Relaxed structures: BaAl2SnO6

In BaAl2SnO6, every Ba atom was replaced by Sr or Pb. Each began in the structure of BaAl2SnO6, and the atoms and the lattice relaxed within its symmetry.

SrAl2SnO6 (R32), unstable to distortion according to a learned potential, relaxed in PBEsol (VASP):
{"group": "R32", "cell": {"a": 5.264, "c": 13.005}, "sites": [["Al", "6c", 0, 0, 0.2561], ["O", "9d", 0, 0.4486, 0], ["O", "9e", 0, 0.6108, 0.5], ["Sn", "3b", 0, 0, 0.5], ["Sr", "3a", 0, 0, 0]]}

SrAl2SnO6 (R32), held on the lattice of BaAl2SnO6, relaxed in PBEsol (VASP):
{"group": "R32", "cell": {"a": 5.353, "c": 13.383}, "sites": [["Al", "6c", 0, 0, 0.2584], ["O", "9d", 0, 0.4478, 0], ["O", "9e", 0, 0.6158, 0.5], ["Sn", "3b", 0, 0, 0.5], ["Sr", "3a", 0, 0, 0]]}
